Relaxed structures: ScPd2Ga

In ScPd2Ga, every Sc atom was replaced by Mg, Zr or La. Each began in the structure of ScPd2Ga, and the atoms and the lattice relaxed within its symmetry.

ScPd2Ga (P63/mmc), relaxed in LDA (VASP):
{"group": "P6_3/mmc", "cell": {"a": 4.214, "c": 8.423}, "sites": [["Ga", "2a", 0, 0, 0], ["Pd", "4f", "1/3", "2/3", 0.5859], ["Sc", "2c", "1/3", "2/3", 0.25]]}

ScPd2Ga (P63/mmc), relaxed in r2SCAN+D3(BJ)-ATM (our DFT code):
{"group": "P6_3/mmc", "cell": {"a": 4.261, "c": 8.551}, "sites": [["Ga", "2a", 0, 0, 0], ["Pd", "4f", "1/3", "2/3", 0.5858], ["Sc", "2c", "1/3", "2/3", 0.25]]}

ScPd2Ga (P63/mmc), relaxed in HSEsol (our DFT code):
{"group": "P6_3/mmc", "cell": {"a": 4.246, "c": 8.496}, "sites": [["Ga", "2a", 0, 0, 0], ["Pd", "4f", "1/3", "2/3", 0.5849], ["Sc", "2c", "1/3", "2/3", 0.25]]}

ScPd2Ga (P63/mmc), relaxed in HSE06 (our DFT code):
{"group": "P6_3/mmc", "cell": {"a": 4.288, "c": 8.58}, "sites": [["Ga", "2a", 0, 0, 0], ["Pd", "4f", "1/3", "2/3", 0.5849], ["Sc", "2c", "1/3", "2/3", 0.25]]}

MgPd2Ga (P63/mmc), relaxed in LDA (VASP):
{"group": "P6_3/mmc", "cell": {"a": 4.215, "c": 8.241}, "sites": [["Ga", "2a", 0, 0, 0], ["Mg", "2c", "1/3", "2/3", 0.25], ["Pd", "4f", "1/3", "2/3", 0.5823]]}

MgPd2Ga (P63/mmc), relaxed in r2SCAN+D3(BJ)-ATM (our DFT code):
{"group": "P6_3/mmc", "cell": {"a": 4.258, "c": 8.33}, "sites": [["Ga", "2a", 0, 0, 0], ["Mg", "2c", "1/3", "2/3", 0.25], ["Pd", "4f", "1/3", "2/3", 0.5822]]}

MgPd2Ga (P63/mmc), relaxed in HSE06 (our DFT code):
{"group": "P6_3/mmc", "cell": {"a": 4.274, "c": 8.443}, "sites": [["Ga", "2a", 0, 0, 0], ["Mg", "2c", "1/3", "2/3", 0.25], ["Pd", "4f", "1/3", "2/3", 0.581]]}

ZrPd2Ga (P63/mmc), relaxed in LDA (VASP):
{"group": "P6_3/mmc", "cell": {"a": 4.239, "c": 8.403}, "sites": [["Ga", "2a", 0, 0, 0], ["Pd", "4f", "1/3", "2/3", 0.5864], ["Zr", "2c", "1/3", "2/3", 0.25]]}

ZrPd2Ga (P63/mmc), relaxed in r2SCAN+D3(BJ)-ATM (our DFT code):
{"group": "P6_3/mmc", "cell": {"a": 4.282, "c": 8.516}, "sites": [["Ga", "2a", 0, 0, 0], ["Pd", "4f", "1/3", "2/3", 0.5864], ["Zr", "2c", "1/3", "2/3", 0.25]]}

ZrPd2Ga (P63/mmc), relaxed in HSE06 (our DFT code):
{"group": "P6_3/mmc", "cell": {"a": 4.288, "c": 8.55}, "sites": [["Ga", "2a", 0, 0, 0], ["Pd", "4f", "1/3", "2/3", 0.5859], ["Zr", "2c", "1/3", "2/3", 0.25]]}

LaPd2Ga (P63/mmc), relaxed in LDA (VASP):
{"group": "P6_3/mmc", "cell": {"a": 4.367, "c": 9.388}, "sites": [["Ga", "2a", 0, 0, 0], ["La", "2c", "1/3", "2/3", 0.25], ["Pd", "4f", "1/3", "2/3", 0.5698]]}

LaPd2Ga (P63/mmc), relaxed in r2SCAN+D3(BJ)-ATM (our DFT code):
{"group": "P6_3/mmc", "cell": {"a": 4.427, "c": 9.586}, "sites": [["Ga", "2a", 0, 0, 0], ["La", "2c", "1/3", "2/3", 0.25], ["Pd", "4f", "1/3", "2/3", 0.5679]]}

LaPd2Ga (P63/mmc), relaxed in HSEsol (our DFT code):
{"group": "P6_3/mmc", "cell": {"a": 4.414, "c": 9.473}, "sites": [["Ga", "2a", 0, 0, 0], ["La", "2c", "1/3", "2/3", 0.25], ["Pd", "4f", "1/3", "2/3", 0.5672]]}

LaPd2Ga (P63/mmc), relaxed in HSE06 (our DFT code):
{"group": "P6_3/mmc", "cell": {"a": 4.461, "c": 9.578}, "sites": [["Ga", "2a", 0, 0, 0], ["La", "2c", "1/3", "2/3", 0.25], ["Pd", "4f", "1/3", "2/3", 0.567]]}

LaPd2Ga (P63/mmc), held on the lattice of ScPd2Ga, relaxed in r2SCAN (our DFT code):
{"group": "P6_3/mmc", "cell": {"a": 4.273, "c": 8.582}, "sites": [["Ga", "2a", 0, 0, 0], ["La", "2c", "1/3", "2/3", 0.25], ["Pd", "4f", "1/3", "2/3", 0.58]]}

LaPd2Ga (P63/mmc), held on the lattice of ScPd2Ga, relaxed in PBEsol (our DFT code):
{"group": "P6_3/mmc", "cell": {"a": 4.254, "c": 8.492}, "sites": [["Ga", "2a", 0, 0, 0], ["La", "2c", "1/3", "2/3", 0.25], ["Pd", "4f", "1/3", "2/3", 0.5808]]}

LaPd2Ga (P63/mmc), held on the lattice of ScPd2Ga, relaxed in LDA (VASP):
{"group": "P6_3/mmc", "cell": {"a": 4.214, "c": 8.424}, "sites": [["Ga", "2a", 0, 0, 0], ["La", "2c", "1/3", "2/3", 0.25], ["Pd", "4f", "1/3", "2/3", 0.5811]]}

LaPd2Ga (P63/mmc), held on the lattice of ScPd2Ga, relaxed in r2SCAN+D3(BJ)-ATM (our DFT code):
{"group": "P6_3/mmc", "cell": {"a": 4.261, "c": 8.551}, "sites": [["Ga", "2a", 0, 0, 0], ["La", "2c", "1/3", "2/3", 0.25], ["Pd", "4f", "1/3", "2/3", 0.5804]]}

LaPd2Ga (P63/mmc), held on the lattice of ScPd2Ga, relaxed in HSE06 (our DFT code):
{"group": "P6_3/mmc", "cell": {"a": 4.287, "c": 8.581}, "sites": [["Ga", "2a", 0, 0, 0], ["La", "2c", "1/3", "2/3", 0.25], ["Pd", "4f", "1/3", "2/3", 0.5789]]}
